Tetragonal HfZrNi12Sb2 from first principles

This crystal was modelled from HfNi6Sb (P4/mmm) by replacing 50% of the Hf by Zr in an ordered pattern.

Method
Structure relaxed by r2SCAN in the program VASP. Relaxed separately: PBEsol (VASP) and the machine-learned potential SevenNet-l3i5.

Computing times, on virtual CPUs of a shared Intel Xeon server
Method | k-points | One run
r2SCAN (VASP) | 6×6×6 | not given
r2SCAN (GPAW) | 6×6×6 | 48 min on 8 CPUs
PBEsol (VASP) | 6×6×6 | not given
TM (VASP) | 6×6×6 | not given
SevenNet-l3i5 | n/a | under 1 s on 1 CPU
One run is the wall time to compute the 16-atom cell from scratch, at fixed geometry with those k-points, plus any analysis of its bands, orbitals and charges, which differs between methods.

The properties listed below are for a state with no moment on Ni. The density of states is a broadened average over interpolated bands, and can be 20% or more from the value at the Fermi level itself.

Structure
The crystal is tetragonal (I4/mmm). Its primitive cell in extended XYZ format, in Å:
16
Lattice="-3.7088 3.7088 0 -3.7088 -3.7088 0 3.7088 0 7.3457" pbc="T T T"
Ni -1.854 -1.854 0
Ni -1.854 1.854 0
Ni -1.854 -1.854 3.673
Ni -1.854 1.854 3.673
Ni -3.709 -1.844 1.844
Ni -3.709 1.844 1.844
Ni 0 1.844 5.502
Ni 0 -1.844 5.502
Ni -5.553 0 1.844
Ni -1.864 0 1.844
Ni 1.844 0 5.502
Ni -1.844 0 5.502
Sb 0 0 3.659
Sb -3.709 0 3.687
Zr 0 0 0
Hf -3.709 0 0

Properties
Formation energy (eV/atom): r2SCAN gives −0.289, PBEsol gives −0.350, SevenNet-l3i5 gives −0.334
Volume per atom (Å³): r2SCAN gives 12.63, PBEsol gives 12.48, SevenNet-l3i5 gives 12.92
Bulk modulus (GPa): SevenNet-l3i5 gives 193
Density of states within 0.4 eV of E_F (states/eV per atom): r2SCAN gives 0.53, PBEsol gives 0.53

It has no band gap in r2SCAN, and the states at the Fermi level are mainly Ni d.

Stability
At 0 K, SevenNet-l3i5 finds no imaginary vibration in a supercell of 64 atoms.